Relaxed structures from a DFT study of interstitial Ru in InN (P63mc)

They can include metastable forms and reference structures, such as a clean host or a free molecule. Learned potentials proposed many of the starting structures, and made any amorphous part.

A periodic cell (In36N36Ru, charge +2), relaxed in r2SCAN:
73
Lattice="10.6423 0 0 5.3212 9.2165 0 0 0 11.4437" pbc="T T T"
In 3.548 2.048 0.006
In 7.1 2.044 0.004
In 5.322 5.128 0.004
Ru 5.321 9.213 0.85
N 10.655 1.96 2.074
N 8.864 5.115 2.146
N 12.427 5.113 2.145
N 7.021 8.245 2.077
N 10.643 8.201 2.146
N 14.268 8.236 2.064
N 3.569 2.058 2.161
N 7.088 2.056 2.158
N 5.325 5.106 2.157
In 10.644 4.081 2.829
In 8.857 7.175 2.828
In 12.428 7.174 2.824
In 5.327 1.041 2.865
In 1.837 1.06 2.908
In 8.818 1.055 2.9
In 3.567 4.09 2.866
In 7.082 4.088 2.863
In 5.323 7.105 2.903
N 8.877 1.027 5.048
N 5.328 1.05 5.025
N 3.573 4.09 5.025
N 7.083 4.089 5.022
N 10.648 4.074 4.982
N 5.326 7.173 5.05
N 8.851 7.185 4.98
N 12.441 7.185 4.978
N 1.783 1.031 5.055
In 8.864 5.118 5.639
In 12.433 5.118 5.638
In 10.646 8.21 5.64
In 10.65 2.044 5.741
In 3.557 2.055 5.747
In 7.103 2.053 5.743
In 5.329 5.125 5.744
In 7.093 8.203 5.738
In 14.2 8.199 5.74
N 8.847 5.105 7.801
N 12.427 5.103 7.8
N 10.635 8.206 7.802
N 3.531 2.036 7.925
N 7.107 2.034 7.921
N 10.64 2.045 7.925
N 5.317 5.135 7.923
N 7.093 8.189 7.922
N 14.181 8.185 7.925
In 10.636 4.136 8.46
In 8.9 7.139 8.459
In 12.369 7.138 8.459
In 1.763 1.015 8.61
In 5.318 1.012 8.562
In 8.874 1.014 8.608
In 3.537 4.097 8.562
In 7.095 4.094 8.562
In 5.318 7.177 8.606
N 10.64 4.258 10.625
N 9.007 7.081 10.625
N 12.276 7.084 10.624
N 5.323 1.024 10.736
N 3.552 4.095 10.735
N 7.091 4.092 10.736
N 8.946 0.976 10.848
N 5.319 7.262 10.848
N 1.702 0.978 10.854
In 10.648 2.327 11.278
In 7.344 8.054 11.284
In 13.948 8.053 11.268
In 8.847 5.106 11.429
In 12.437 5.107 11.427
In 10.643 8.213 11.426

A periodic cell (In36N36Ru, charge +2, atomic moments summing to 1.7 μB), relaxed in r2SCAN:
73
Lattice="10.6423 0 0 5.3212 9.2165 0 0 0 11.4437" pbc="T T T"
Ru 10.582 0.256 1.877
N 10.666 2.104 2.022
N 3.578 2.064 2.143
N 7.055 2.054 2.144
N 5.328 5.054 2.142
N 6.983 8.216 2.112
N 14.306 8.18 2.106
N 8.854 5.122 2.15
N 12.434 5.126 2.153
N 10.636 8.193 2.159
In 10.64 4.168 2.845
In 8.868 7.152 2.838
In 12.402 7.155 2.839
In 5.309 1.023 2.851
In 3.549 4.093 2.86
In 7.101 4.084 2.859
In 5.344 6.95 3.027
In 2.05 1.048 3.117
In 8.534 1.031 3.178
N 5.323 1.026 5.01
N 3.557 4.098 5.017
N 7.097 4.097 5.018
N 10.646 4.085 4.994
N 8.869 7.173 4.992
N 12.428 7.175 4.991
N 5.33 7.14 5.122
N 1.818 1.031 5.188
N 8.82 1.028 5.235
In 8.869 5.121 5.704
In 12.426 5.12 5.701
In 10.648 8.199 5.707
In 3.614 2.089 5.797
In 7.02 2.097 5.811
In 10.648 2.069 5.757
In 5.328 5.076 5.778
In 14.182 8.146 5.784
In 7.121 8.159 5.772
N 3.579 2.059 7.924
N 7.056 2.061 7.934
N 10.644 2.052 7.91
N 5.323 5.089 7.915
N 8.861 5.116 7.863
N 12.423 5.116 7.861
N 7.105 8.164 7.907
N 10.642 8.191 7.87
N 14.184 8.158 7.921
In 1.801 1.012 8.502
In 8.84 1.016 8.492
In 10.641 4.119 8.539
In 5.317 1.004 8.622
In 3.54 4.1 8.6
In 7.103 4.1 8.608
In 5.329 7.137 8.553
In 8.886 7.152 8.572
In 12.395 7.151 8.572
N 8.843 1.023 10.648
N 1.823 1.02 10.658
N 10.653 4.13 10.713
N 5.34 7.137 10.709
N 8.893 7.156 10.743
N 12.409 7.159 10.747
N 5.33 1.021 10.784
N 3.554 4.094 10.763
N 7.108 4.088 10.769
In 10.655 2.055 11.152
In 7.109 8.19 11.315
In 14.203 8.184 11.283
In 3.545 2.044 11.408
In 7.122 2.036 11.408
In 5.333 5.115 11.417
In 8.874 5.114 11.423
In 12.432 5.115 11.422
In 10.648 8.193 11.427

A periodic cell (In36N36Ru, charge +4, atomic moments summing to 1.7 μB), relaxed in r2SCAN:
73
Lattice="10.6423 0 0 5.3212 9.2165 0 0 0 11.4437" pbc="T T T"
In 3.553 2.025 0.024
In 7.111 2.023 0.026
Ru 10.631 0.26 1.037
N 14.369 8.318 2.043
N 10.656 1.883 2.059
N 5.323 5.111 2.147
N 10.644 8.221 2.144
N 6.921 8.314 2.058
N 3.569 2.063 2.175
N 7.082 2.068 2.175
N 8.848 5.135 2.154
N 12.441 5.127 2.15
In 10.639 4.164 2.846
In 8.867 7.196 2.826
In 12.409 7.189 2.829
In 5.326 1.046 2.892
In 3.576 4.097 2.879
In 7.071 4.102 2.881
In 1.928 1.06 3.025
In 8.719 1.065 3.027
In 5.322 7.078 2.95
N 5.33 1.046 5.043
N 3.573 4.077 5.028
N 7.085 4.079 5.03
N 10.647 4.069 4.99
N 8.845 7.201 4.967
N 12.45 7.198 4.968
N 1.77 1.03 5.127
N 8.887 1.029 5.128
N 5.327 7.152 5.079
In 8.848 5.133 5.633
In 12.45 5.127 5.632
In 10.648 8.207 5.659
In 3.574 2.059 5.781
In 7.085 2.062 5.785
In 10.65 2.066 5.818
In 5.328 5.095 5.761
In 7.092 8.178 5.767
In 14.205 8.177 5.769
N 8.83 5.122 7.79
N 12.454 5.116 7.789
N 10.642 8.193 7.82
N 3.539 2.018 7.949
N 5.322 5.085 7.925
N 7.09 8.163 7.938
N 14.195 8.163 7.943
N 7.112 2.018 7.956
N 10.645 2.067 8.051
In 10.64 4.222 8.418
In 8.904 7.141 8.489
In 12.379 7.138 8.484
In 1.797 0.972 8.585
In 5.324 0.996 8.585
In 8.856 0.973 8.591
In 3.536 4.08 8.572
In 7.108 4.082 8.573
In 5.323 7.12 8.578
N 10.643 4.325 10.609
N 3.539 4.058 10.744
N 7.117 4.055 10.746
N 8.973 7.105 10.662
N 12.319 7.105 10.656
N 5.332 1.019 10.757
N 5.328 7.177 10.798
N 1.672 0.949 10.914
N 9.003 0.942 10.938
In 10.661 2.329 10.873
In 7.252 8.017 11.285
In 14.044 8.005 11.27
In 5.329 5.063 11.435
In 8.84 5.113 11.437
In 12.453 5.111 11.431
In 10.647 8.204 11.425

A periodic cell (In36N36Ru, atomic moments summing to 1.7 μB), relaxed in r2SCAN:
73
Lattice="10.6423 0 0 5.3212 9.2165 0 0 0 11.4437" pbc="T T T"
Ru 0.578 0.225 1.857
N 7.068 7.882 1.976
N 7.134 2.053 2.144
N 10.529 2.098 2.081
N 3.759 2.179 2.139
N 5.343 5.13 2.142
N 8.873 5.104 2.135
N 12.387 5.075 2.145
N 14.027 8.102 2.135
N 10.581 8.198 2.139
In 5.413 1.013 2.834
In 7.1 4.094 2.828
In 10.612 4.084 2.83
In 3.58 4.191 2.834
In 8.849 7.135 2.823
In 12.3 7.109 2.842
In 8.797 0.947 2.887
In 5.191 7.105 2.909
In 2.198 1.341 3.229
N 5.351 1.03 5.002
N 8.863 1.015 5.038
N 3.56 4.128 5.005
N 7.101 4.099 4.997
N 10.644 4.092 4.996
N 8.86 7.181 4.99
N 12.383 7.153 5.007
N 5.306 7.168 5.056
N 1.884 1.111 5.287
In 7.114 2.065 5.719
In 10.621 2.062 5.712
In 5.345 5.123 5.718
In 8.87 5.127 5.684
In 12.416 5.114 5.712
In 7.091 8.194 5.69
In 10.632 8.207 5.702
In 14.153 8.18 5.7
In 3.708 2.146 5.837
N 8.868 5.114 7.843
N 14.159 8.183 7.849
N 3.623 2.095 7.945
N 7.095 2.056 7.874
N 10.625 2.054 7.867
N 5.329 5.107 7.867
N 12.422 5.113 7.872
N 7.093 8.182 7.851
N 10.642 8.207 7.861
In 1.808 1.048 8.437
In 8.858 1.008 8.535
In 10.639 4.103 8.546
In 5.296 7.164 8.5
In 8.878 7.159 8.515
In 5.355 1.018 8.613
In 3.557 4.131 8.618
In 7.1 4.098 8.57
In 12.399 7.162 8.564
N 1.85 1.068 10.579
N 5.297 7.156 10.644
N 8.858 1.018 10.684
N 7.103 4.103 10.735
N 10.647 4.107 10.708
N 8.901 7.152 10.673
N 12.413 7.169 10.723
N 5.346 1.029 10.768
N 3.561 4.117 10.773
In 7.112 8.194 11.206
In 10.672 2.04 11.276
In 3.555 2.053 11.422
In 7.127 2.055 11.424
In 8.876 5.125 11.415
In 12.416 5.128 11.419
In 5.342 5.154 11.422
In 10.645 8.192 11.414
In 14.203 8.194 11.413

A periodic cell (In36N36Ru, charge +1, atomic moments summing to 0.9 μB), relaxed in r2SCAN:
73
Lattice="10.6423 0 0 5.3212 9.2165 0 0 0 11.4437" pbc="T T T"
Ru 0.571 0.237 1.848
N 7.076 8.016 1.998
N 10.556 2.029 2.064
N 7.137 2.059 2.14
N 3.753 2.179 2.128
N 8.868 5.089 2.126
N 12.387 5.059 2.146
N 5.359 5.158 2.139
N 14.003 8.102 2.133
N 10.567 8.2 2.141
In 5.414 1.016 2.833
In 7.09 4.092 2.841
In 10.614 4.079 2.826
In 3.593 4.195 2.833
In 8.865 7.109 2.826
In 12.279 7.096 2.848
In 8.752 0.92 2.919
In 5.144 7.112 2.937
In 2.248 1.346 3.272
N 5.352 1.028 4.996
N 3.566 4.133 4.998
N 7.101 4.098 5.003
N 10.644 4.08 4.985
N 12.378 7.148 5.008
N 8.853 7.178 4.982
N 8.864 1.01 5.051
N 5.303 7.176 5.066
N 1.883 1.104 5.302
In 7.111 2.064 5.725
In 10.617 2.059 5.727
In 5.347 5.126 5.723
In 8.873 5.122 5.683
In 12.418 5.106 5.707
In 7.091 8.185 5.712
In 10.628 8.207 5.701
In 14.141 8.173 5.719
In 3.719 2.154 5.834
N 8.869 5.112 7.842
N 3.63 2.099 7.941
N 7.097 2.054 7.878
N 10.625 2.053 7.878
N 5.33 5.112 7.869
N 12.423 5.108 7.868
N 7.094 8.181 7.869
N 10.638 8.207 7.859
N 14.155 8.18 7.862
In 1.818 1.055 8.415
In 8.855 1.004 8.536
In 10.64 4.106 8.54
In 5.293 7.165 8.506
In 8.882 7.155 8.517
In 5.356 1.017 8.612
In 3.561 4.134 8.617
In 7.098 4.098 8.565
In 12.392 7.156 8.559
N 1.861 1.078 10.563
N 8.867 1.01 10.693
N 7.102 4.099 10.731
N 10.65 4.112 10.709
N 8.9 7.149 10.684
N 5.301 7.17 10.66
N 12.4 7.159 10.72
N 5.353 1.025 10.77
N 3.568 4.124 10.774
In 7.119 8.213 11.148
In 10.682 2.043 11.21
In 3.57 2.061 11.404
In 7.131 2.054 11.417
In 8.874 5.117 11.4
In 12.421 5.124 11.419
In 5.348 5.157 11.414
In 10.645 8.193 11.415
In 14.178 8.181 11.401

A periodic cell (In36N36Ru, charge +1, atomic moments summing to 2.6 μB), relaxed in r2SCAN:
73
Lattice="10.6423 0 0 5.3212 9.2165 0 0 0 11.4437" pbc="T T T"
Ru 0.344 0.139 1.818
N 7.043 7.937 2
N 3.635 2.1 2.134
N 7.066 2.069 2.127
N 10.498 2.09 2.057
N 5.328 5.062 2.124
N 8.875 5.113 2.135
N 12.423 5.119 2.145
N 10.642 8.2 2.142
N 14.231 8.208 2.138
In 5.35 1.024 2.841
In 3.562 4.122 2.84
In 7.109 4.098 2.832
In 10.638 4.122 2.821
In 8.887 7.146 2.812
In 12.402 7.162 2.827
In 8.707 1.06 2.966
In 5.256 6.973 2.985
In 2.061 1.261 3.197
N 5.346 1.034 5.002
N 3.567 4.115 5.003
N 7.112 4.104 4.997
N 10.661 4.099 4.984
N 8.876 7.187 4.976
N 12.424 7.172 4.985
N 8.865 1.04 5.082
N 5.33 7.154 5.094
N 1.849 1.083 5.26
In 7.09 2.078 5.74
In 10.632 2.086 5.744
In 5.346 5.093 5.739
In 8.883 5.132 5.674
In 12.434 5.128 5.697
In 7.119 8.182 5.726
In 10.656 8.205 5.69
In 14.178 8.192 5.714
In 3.667 2.118 5.809
N 8.875 5.122 7.836
N 3.602 2.08 7.929
N 7.087 2.064 7.884
N 10.635 2.066 7.892
N 5.332 5.096 7.878
N 12.432 5.126 7.862
N 7.107 8.18 7.879
N 10.656 8.205 7.854
N 14.176 8.19 7.857
In 1.802 1.041 8.467
In 8.856 1.02 8.518
In 10.649 4.122 8.543
In 5.308 7.154 8.494
In 8.896 7.161 8.527
In 5.344 1.02 8.599
In 3.555 4.119 8.603
In 7.113 4.105 8.572
In 12.414 7.17 8.562
N 1.823 1.049 10.621
N 5.308 7.142 10.641
N 8.852 1.028 10.671
N 7.113 4.105 10.735
N 10.659 4.133 10.709
N 8.917 7.157 10.692
N 12.426 7.175 10.733
N 5.337 1.031 10.759
N 3.561 4.104 10.761
In 10.651 2.069 11.24
In 7.116 8.171 11.2
In 3.548 2.047 11.401
In 7.118 2.057 11.405
In 5.341 5.137 11.402
In 8.88 5.126 11.415
In 12.435 5.132 11.417
In 10.66 8.202 11.414
In 14.215 8.2 11.358

A periodic cell (In36N36Ru, charge +3, atomic moments summing to 0.9 μB), relaxed in r2SCAN:
73
Lattice="10.6423 0 0 5.3212 9.2165 0 0 0 11.4437" pbc="T T T"
In 7.119 2.042 0.016
In 3.585 2.066 0.019
In 5.332 5.135 0.016
Ru 0.027 0.024 0.921
N 10.633 1.879 2.038
N 6.943 8.267 2.042
N 14.294 8.254 2.086
N 3.568 2.058 2.173
N 7.083 2.056 2.166
N 5.323 5.104 2.166
N 8.854 5.112 2.157
N 12.426 5.106 2.152
N 10.637 8.205 2.15
In 10.639 4.084 2.829
In 8.857 7.173 2.827
In 12.408 7.164 2.846
In 5.328 1.042 2.883
In 1.86 1.071 2.945
In 3.568 4.09 2.883
In 7.073 4.082 2.883
In 8.781 1.057 2.957
In 5.305 7.077 2.955
N 5.33 1.049 5.038
N 3.574 4.089 5.038
N 7.077 4.082 5.039
N 10.646 4.059 4.977
N 8.838 7.189 4.975
N 12.44 7.182 4.989
N 1.776 1.026 5.073
N 8.873 1.024 5.087
N 5.323 7.168 5.086
In 8.859 5.115 5.635
In 12.431 5.112 5.645
In 10.641 8.209 5.646
In 10.644 2.044 5.772
In 3.564 2.056 5.76
In 7.098 2.054 5.776
In 5.329 5.115 5.774
In 7.091 8.195 5.769
In 14.193 8.194 5.768
N 8.849 5.106 7.797
N 12.433 5.105 7.806
N 10.641 8.204 7.807
N 3.547 2.042 7.933
N 14.184 8.183 7.949
N 7.119 2.03 7.954
N 10.648 2.049 7.959
N 5.325 5.137 7.951
N 7.1 8.189 7.954
In 10.639 4.152 8.46
In 8.915 7.132 8.463
In 12.372 7.137 8.47
In 1.785 1.024 8.603
In 5.327 1.007 8.571
In 8.884 1.004 8.623
In 3.541 4.101 8.572
In 7.104 4.094 8.573
In 5.317 7.179 8.619
N 10.64 4.274 10.632
N 9.013 7.078 10.635
N 12.282 7.086 10.636
N 5.343 1.025 10.746
N 3.563 4.107 10.747
N 7.098 4.09 10.748
N 9 0.943 10.899
N 1.736 1 10.867
N 5.321 7.304 10.887
In 10.684 2.332 11.214
In 7.352 8.083 11.226
In 13.942 8.037 11.318
In 8.845 5.107 11.441
In 12.443 5.109 11.434
In 10.647 8.215 11.431

A periodic cell (In36N36Ru, charge +3, atomic moments summing to 0.9 μB), relaxed in r2SCAN:
73
Lattice="10.6423 0 0 5.3212 9.2165 0 0 0 11.4437" pbc="T T T"
In 8.826 5.145 0.022
In 12.401 5.147 0.023
In 10.615 8.232 0.008
N 7.038 2.081 2.149
N 10.611 2.1 2.066
N 7.08 8.187 2.097
N 14.133 8.181 2.08
N 3.538 2.081 2.151
N 5.288 5.112 2.15
N 8.833 5.136 2.183
N 12.383 5.136 2.185
N 10.607 8.214 2.17
In 1.749 1.044 2.601
In 8.829 1.037 2.58
In 5.283 7.176 2.671
In 5.289 1.033 2.826
In 3.509 4.121 2.829
In 7.066 4.12 2.833
In 10.607 4.103 2.805
In 8.833 7.189 2.81
In 12.383 7.191 2.808
Ru 10.594 0.159 4.725
N 1.664 0.996 4.921
N 8.906 0.981 4.897
N 5.287 7.356 4.926
N 5.295 1.04 5.003
N 3.512 4.14 5.006
N 7.069 4.14 5.008
N 10.612 4.161 4.987
N 8.876 7.173 4.986
N 12.348 7.178 4.986
In 3.567 2.106 5.7
In 7.022 2.109 5.703
In 5.291 5.128 5.705
In 8.843 5.149 5.712
In 12.382 5.159 5.706
In 10.611 8.217 5.715
In 10.66 2.393 6.048
In 7.261 8.043 5.95
In 13.962 8.034 5.962
N 3.501 2.067 7.84
N 7.075 2.066 7.843
N 5.285 5.159 7.848
N 8.835 5.149 7.868
N 12.378 5.148 7.862
N 10.604 8.215 7.867
N 7.083 8.197 8.014
N 14.131 8.2 8.024
N 10.614 2.113 8.088
In 1.779 1.048 8.643
In 5.286 1.042 8.557
In 8.801 1.055 8.64
In 3.503 4.125 8.56
In 7.064 4.126 8.559
In 5.287 7.162 8.638
In 8.888 7.163 8.649
In 12.32 7.162 8.646
In 10.605 4.215 8.672
N 5.295 1.048 10.714
N 3.514 4.127 10.719
N 7.071 4.127 10.718
N 1.768 1.05 10.781
N 8.825 1.055 10.78
N 10.614 4.167 10.792
N 5.296 7.173 10.771
N 8.867 7.179 10.776
N 12.361 7.179 10.771
In 10.619 2.102 11.348
In 3.547 2.091 11.414
In 7.041 2.093 11.412
In 5.293 5.12 11.419
In 7.084 8.198 11.38
In 14.146 8.197 11.365

A periodic cell (In36N36Ru, charge +3, atomic moments summing to 0.9 μB), relaxed in r2SCAN:
73
Lattice="10.6423 0 0 5.3212 9.2165 0 0 0 11.4437" pbc="T T T"
In 3.586 2.047 0.043
In 7.133 8.124 0.08
In 10.546 2.112 0.163
N 7.173 2.037 2.109
N 5.378 5.108 2.075
N 8.904 5.054 2.133
N 12.414 5.107 2.127
N 10.696 8.122 2.067
N 14.211 8.173 2.143
N 3.612 2.032 2.277
N 10.675 2.022 2.294
N 7.144 8.138 2.263
In 5.458 0.926 2.698
In 3.577 4.175 2.728
In 1.809 0.985 2.794
In 7.119 4.07 2.82
In 5.308 7.122 2.801
In 8.971 7.089 2.777
In 12.449 7.139 2.842
In 8.886 0.982 2.882
In 10.675 4.089 2.885
N 5.522 0.917 4.866
N 3.59 4.194 4.911
N 9.005 7.048 4.941
N 8.942 0.988 5.037
N 10.706 4.04 5.042
N 7.121 4.071 4.996
N 5.301 7.122 4.981
N 12.456 7.134 5.009
In 3.893 2.17 5.115
N 1.876 0.992 5.188
In 7.163 7.889 5.417
In 7.18 2.026 5.68
In 8.926 5.035 5.698
In 5.367 5.097 5.705
In 12.444 5.101 5.706
In 10.685 8.16 5.705
In 14.199 8.173 5.707
In 10.647 2.041 5.772
Ru 2.628 0.752 6.99
N 3.628 2.053 7.757
N 7.02 2.062 7.838
N 7.191 8.325 7.803
N 10.417 2.117 7.923
N 5.327 5.141 7.868
N 8.84 5.136 7.854
N 12.413 5.069 7.869
N 10.69 8.139 7.873
N 14.203 8.194 7.869
In 5.386 0.941 8.585
In 8.713 1.005 8.589
In 3.544 4.139 8.581
In 7.096 4.093 8.555
In 10.599 4.145 8.598
In 8.919 7.139 8.572
In 12.459 7.115 8.552
In 5.307 7.18 8.558
In 1.177 1.061 9.05
N 5.319 1.012 10.734
N 8.892 1.011 10.746
N 3.564 4.064 10.733
N 7.12 4.083 10.702
N 12.466 7.142 10.703
N 5.37 7.19 10.71
N 8.874 7.158 10.724
N 10.655 4.081 10.754
N 1.729 1.024 11.027
In 7.114 2.054 11.403
In 5.36 5.115 11.36
In 8.877 5.104 11.419
In 12.422 5.115 11.416
In 10.686 8.148 11.362
In 14.209 8.182 11.425

A periodic cell (In36N36Ru, charge +3, atomic moments summing to 2.6 μB), relaxed in r2SCAN:
73
Lattice="10.6423 0 0 5.3212 9.2165 0 0 0 11.4437" pbc="T T T"
In 8.83 5.144 0.006
In 12.4 5.148 0.012
In 10.616 8.234 0.008
N 7.018 2.095 2.137
N 10.613 2.107 2.1
N 5.285 5.101 2.145
N 7.092 8.197 2.106
N 14.142 8.205 2.126
N 3.534 2.083 2.155
N 8.833 5.14 2.167
N 12.387 5.146 2.174
N 10.613 8.22 2.17
In 1.759 1.054 2.635
In 8.801 1.082 2.591
In 5.3 7.15 2.622
In 5.284 1.036 2.835
In 3.501 4.123 2.836
In 7.071 4.127 2.837
In 10.609 4.127 2.812
In 8.844 7.186 2.812
In 12.382 7.193 2.817
Ru 10.55 0.038 4.582
N 1.623 0.96 4.993
N 5.292 1.041 5.01
N 8.913 1.036 4.962
N 3.511 4.131 5.01
N 7.078 4.132 5.005
N 10.617 4.175 4.986
N 8.887 7.168 4.983
N 12.355 7.177 4.99
N 5.315 7.298 4.972
In 3.565 2.104 5.714
In 7.032 2.112 5.709
In 5.307 5.108 5.705
In 8.843 5.149 5.715
In 12.387 5.156 5.717
In 10.616 8.216 5.717
In 7.294 8.097 5.935
In 10.652 2.349 5.958
In 13.947 8.07 5.969
N 3.495 2.063 7.849
N 5.282 5.155 7.85
N 7.067 2.064 7.855
N 8.836 5.145 7.87
N 12.377 5.149 7.87
N 10.608 8.211 7.87
N 10.607 2.099 8.02
N 7.079 8.201 8.004
N 14.139 8.204 8.027
In 5.282 1.04 8.558
In 1.76 1.054 8.636
In 8.807 1.065 8.64
In 3.503 4.123 8.559
In 7.063 4.124 8.556
In 10.606 4.188 8.648
In 5.293 7.159 8.64
In 8.885 7.161 8.642
In 12.326 7.162 8.652
N 5.286 1.048 10.716
N 3.512 4.125 10.718
N 7.069 4.131 10.714
N 1.759 1.057 10.779
N 8.826 1.063 10.789
N 10.617 4.159 10.777
N 5.296 7.18 10.785
N 8.868 7.183 10.773
N 12.37 7.188 10.782
In 3.542 2.092 11.415
In 7.031 2.098 11.401
In 10.62 2.106 11.37
In 5.29 5.114 11.409
In 7.092 8.208 11.379
In 14.148 8.21 11.385

A periodic cell (In70N70Ru, charge +2), relaxed in r2SCAN:
141
Lattice="10.6423 6.1444 -5.7219 3.5474 12.2887 5.7219 12.4161 -3.0722 5.7219" pbc="T T T"
Ru 10.638 6.142 -4.893
N 8.946 5.164 -3.657
N 10.644 8.099 -3.653
N 12.332 5.173 -3.65
In 7.107 4.104 -2.903
In 10.64 4.028 -2.837
In 8.809 7.201 -2.839
In 12.476 7.206 -2.828
N 7.108 4.104 -0.744
N 10.644 4.101 -0.693
N 14.177 4.12 -0.743
N 17.746 4.094 -0.699
N 8.875 7.168 -0.695
N 12.427 7.175 -0.683
N 15.966 7.174 -0.703
N 10.657 10.219 -0.742
N 14.196 10.24 -0.703
N 12.418 13.322 -0.7
N 1.693 0.978 -0.601
N 21.359 4.05 -0.595
N 14.187 16.474 -0.595
In 3.532 2.04 0.014
In 10.614 2.047 -0.019
In 7.085 2.058 -0.023
In 14.166 2.072 -0.037
In 5.324 5.109 -0.022
In 8.868 5.121 -0.007
In 12.415 5.129 0.001
In 15.96 5.133 -0.02
In 19.515 5.112 0.021
In 7.08 8.17 -0.02
In 10.649 8.189 0.001
In 14.204 8.202 0.012
In 17.735 8.19 -0.002
In 8.877 11.235 -0.037
In 12.425 11.257 -0.02
In 15.959 11.266 -0.002
In 14.184 14.347 0.02
N 5.308 -1.016 2.148
N 7.1 2.05 2.146
N 17.747 2.048 2.147
N 10.616 2.063 2.142
N 14.218 2.078 2.13
N 1.774 5.108 2.149
N 5.324 5.125 2.147
N 15.958 5.135 2.146
N 7.095 8.164 2.141
N 8.908 11.277 2.131
N 12.425 11.255 2.146
N 10.646 14.347 2.146
N 3.573 2.064 2.169
N 8.857 5.115 2.151
N 12.411 5.125 2.165
N 19.477 5.129 2.178
N 10.643 8.188 2.165
N 14.192 8.195 2.177
N 17.732 8.196 2.167
N 21.282 8.163 2.154
N 15.963 11.26 2.167
N 19.499 11.259 2.163
N 14.18 14.304 2.178
N 17.71 14.352 2.154
In 15.963 1.023 2.845
In 12.419 1.094 2.763
In 10.631 4.106 2.841
In 14.194 4.118 2.848
In 23.063 7.149 2.821
In 8.871 7.156 2.841
In 7.157 10.21 2.763
In 10.662 10.236 2.847
In 21.268 10.224 2.845
In 8.867 13.316 2.845
In 19.487 13.308 2.846
In 17.721 16.401 2.82
In 5.338 1.031 2.856
In 8.864 1.024 2.854
In 3.561 4.11 2.856
In 7.09 4.095 2.852
In 17.705 4.096 2.855
In 5.318 7.167 2.853
In 12.421 7.173 2.865
In 15.963 7.174 2.868
In 19.491 7.176 2.867
In 14.194 10.239 2.868
In 17.729 10.237 2.867
In 12.399 13.287 2.855
In 15.959 13.294 2.867
N 12.421 1.244 4.935
N 7.285 10.136 4.935
N 22.863 13.2 4.931
N 8.873 1.005 5.025
N 15.955 1.005 5.015
N 7.087 4.091 5.02
N 10.628 4.125 5.006
N 14.215 4.145 5.015
N 17.718 4.085 5.021
N 8.886 7.142 5.005
N 5.308 7.182 5.025
N 12.427 7.175 5.039
N 15.972 7.186 5.043
N 19.5 7.152 5.039
N 10.697 10.238 5.014
N 14.209 10.239 5.044
N 17.726 10.234 5.042
N 21.244 10.204 5.012
N 8.848 13.315 5.015
N 12.396 13.302 5.022
N 15.944 13.312 5.039
N 19.458 13.296 5.013
In 12.417 -0.714 5.56
In 5.588 11.113 5.562
In 24.561 14.181 5.553
In 10.593 2.108 5.711
In 14.244 2.122 5.706
In 8.857 5.115 5.714
In 12.413 5.118 5.688
In 15.977 5.15 5.736
In 7.122 8.122 5.71
In 10.637 8.192 5.688
In 14.195 8.196 5.735
In 17.741 8.197 5.738
In 23.016 11.185 5.704
In 8.959 11.276 5.705
In 12.447 11.262 5.736
In 15.969 11.267 5.738
In 19.493 11.255 5.721
In 21.194 14.341 5.704
N 12.402 5.081 7.857
N 15.956 5.139 7.919
N 10.6 8.202 7.857
N 14.171 8.183 7.935
N 17.751 8.183 7.935
N 12.427 11.251 7.92
N 15.961 11.283 7.935
N 19.49 11.254 7.906
In 12.35 7.132 8.479
In 14.18 4.092 8.574
In 15.961 7.18 8.612
In 10.632 10.236 8.574
In 14.198 10.234 8.613
In 17.724 10.234 8.608
